Ni4SiHf3 (Pm)

Ni4SiHf3 was modelled from Ni4SiGe3 (Pm; itself made from NiGe by substitution) by replacing Ge by Hf.

Method
We optimised the atoms and lattice with plane-wave PBEsol, keeping the symmetry. For comparison we relaxed it with the machine-learned potential PET-OMat-S and r2SCAN.

Computing times, on virtual CPUs of a shared Intel Xeon (Granite Rapids) server
Method | k-points | One run
PBEsol | 6×10×6 | 1.7 min on 4 CPUs
r2SCAN | 6×10×6 | 3.4 min on 2 CPUs
PET-OMat-S | n/a | under 1 s on 1 CPU
One run is the wall time to compute the 8-atom cell from scratch, at fixed geometry with those k-points, plus any analysis of its bands, orbitals and charges, which differs between methods.

The cell's proportions changed by 37% as it relaxed. A machine-learned potential finds that this structure, once disturbed, distorts and gains at least 6 meV per atom. The density of states is a broadened average over interpolated bands, and can be 20% or more from the value at the Fermi level itself. The properties listed below are for a state with no moment on Ni.

Structure
data_Ni4SiHf3
_symmetry_space_group_name_H-M 'Pm'
_symmetry_Int_Tables_number 6
_cell_length_a 4.893
_cell_length_b 3.963
_cell_length_c 6.042
_cell_angle_alpha 90
_cell_angle_beta 94.34
_cell_angle_gamma 90
loop_
_atom_site_label
_atom_site_fract_x
_atom_site_fract_y
_atom_site_fract_z
Si1 0.6101 0.5 0.8454
Ni1 0.682 0 0.5639
Ni2 0.3793 0.5 0.4812
Ni3 0.8112 0 0.9895
Ni4 0.1154 0.5 0.9412
Hf1 0.1873 0 0.6828
Hf2 0.8601 0.5 0.3179
Hf3 0.3548 0 0.178

Stability
At 0 K, PET-OMat-S finds it unstable, with imaginary vibration in a supercell of 64 atoms (down to 39i cm⁻¹).

Properties
Property | Method and value
Formation energy (eV/atom) | PBEsol gives −0.520, PET-OMat-S gives −0.495, r2SCAN gives −0.479
Volume per atom (Å³) | PBEsol gives 14.60, PET-OMat-S gives 15.01, r2SCAN gives 14.82
Bulk modulus (GPa) | PET-OMat-S gives 154
Density of states at E_F (states/eV per atom) | PBEsol gives 0.59, r2SCAN gives 0.52

It has no band gap in PBEsol, and the states at the Fermi level are mainly Hf d and Ni d.